LaYZr2O7 (Imma)

LaYZr2O7 was built from La2Hf2O7 (Fd-3m) by replacing Hf by Zr, then replacing 50% of the La by Y in an ordered pattern.

r2SCAN: meta-GGA DFT (VASP), gave the structure
HSE06@PBE: hybrid DFT (GPAW), at the r2SCAN geometry
PBE: plane-wave DFT (Quantum ESPRESSO), relaxed for itself
SevenNet-0+D3(BJ): machine-learned potential, relaxed for itself

Computing times, on virtual CPUs of a shared server
Method | k-points | One run
r2SCAN (VASP) | 4×4×4 | not given
PBE (Quantum ESPRESSO) | 4×4×4 | 4 min on 8 CPUs
LAK (VASP) | 4×4×4 | not given
HSE06@PBE (GPAW) | 2×2×2 | not given
SevenNet-0+D3(BJ) | n/a | 1 s on 1 CPU
One run is the wall time to compute the 22-atom cell from scratch, at fixed geometry with those k-points, plus any analysis of its bands, orbitals and charges, which differs between methods.

A machine-learned potential finds that this structure, once disturbed, distorts and gains at least 9 meV per atom.

Orthorhombic, Imma (No. 74), with a = 7.530 Å, b = 7.535 Å, c = 10.673 Å
O 4e (0, 1/4, 0.1130), 16j (0.213, 0.041, 0.6230), 4e (0, 1/4, 0.4150), 4e (0, 3/4, 0.1654)
Y 4a (0, 0, 0)
La 4c (1/4, 1/4, 1/4)
Zr 4b (0, 0, 1/2), 4d (1/4, 1/4, 3/4)

La has 8 O at 2.38 to 2.59 Å; Y has 8 O at 2.24 to 2.58 Å; Zr has 6 O at 2.09 to 2.10 Å.

At 0 K, SevenNet-0+D3(BJ) finds it unstable, with imaginary vibration at the zone centre (down to 67i cm⁻¹).

Property | r2SCAN | HSE06@PBE | PBE | SevenNet-0+D3(BJ)
Band gap (eV) | 3.93 | 5.17 | 3.44 | n/a
Formation energy (eV/atom) | −3.852 | n/a | −3.492 | −3.530
Volume per atom (Å³) | 13.76 | n/a | 13.96 | 13.88
Bulk modulus (GPa) | n/a | n/a | n/a | 162
Harmonic-mean electron mass (m_e) | 0.823 | n/a | 0.795 | n/a

In r2SCAN the gap is direct; the valence edge is mainly O p; the conduction edge is mainly Zr d and O p.